Computed properties of Ni2GaSi (P4/mmm)

The starting structure is a calculated one from the Alexandria database (agm001120390).

Method
Structure relaxed by r2SCAN in our DFT code. Relaxed separately: PBEsol (our DFT code).

Computing times, on virtual CPUs of a shared Intel Xeon server
Method | k-points | One run
r2SCAN (our DFT code) | 14×14×7 | 66 s on 1 CPU
PBEsol (our DFT code) | 14×14×7 | 47 s on 1 CPU
SCAN+rVV10 (VASP) | 14×14×7 | not given
MS2 (GPAW) | 14×14×7 | not given
HSE06 (our DFT code) | 11×11×6 | 48 s on 4 CPUs
One run is the wall time to compute the 4-atom cell from scratch, at fixed geometry with those k-points, plus any analysis of its bands, orbitals and charges, which differs between methods.

The properties listed below are for a state with no moment on Ni. The plasma energy is the unscreened one, from the bands' slopes on the Fermi surface, which was sampled on a fine grid of its own, and not on the k-mesh. It is not the plasmon's energy, which is shifted by transitions between bands. Among metals that have been measured, Drude fits to optical data mostly come within 10% of such values for simple and noble metals. They are up to about 40% lower for transition metals and their compounds, and lower still for strongly correlated ones. The mean over directions is a root mean square. The resistivity is only the part that phonons cause in a perfect, ordered crystal, by the Boltzmann equation with harmonic phonons and no thermal expansion. In tests, half of 74 compounds measured 1.1 to 2 times r2SCAN's value, or 1.2 to 2.1 times PBEsol's, in part from their defects. A quarter measured more, carbides often several times as much, and a few about a third less than was computed. The mean over directions is the inverse of the mean conductivity, and is near a polycrystal's value.

Structure
The crystal is tetragonal (P4/mmm). Its primitive cell in JSON:
{"lattice_angstrom": [[2.787, 0.0, 0.0], [0.0, 2.787, 0.0], [0.0, 0.0, 5.8702]], "species": ["Si", "Ni", "Ni", "Ga"], "fractional": [[0.5, 0.5, 0.5], [0.0, 0.0, 0.2786], [0.0, 0.0, 0.7214], [0.5, 0.5, 0.0]]}

Properties
Property | Method and value
Formation energy (eV/atom) | r2SCAN gives −0.369, PBEsol gives −0.457
Volume per atom (Å³) | r2SCAN gives 11.40, PBEsol gives 11.41
Resistivity from phonons at 300 K (mean over directions), in μΩ cm | r2SCAN gives 11.4, PBEsol gives 10.3
Drude plasma energy (mean over directions), in eV | r2SCAN gives 6.22, PBEsol gives 5.91

It has no band gap in r2SCAN. It has none in HSE06 either.

Stability
At 0 K, r2SCAN finds no imaginary vibration in a supercell of 200 atoms.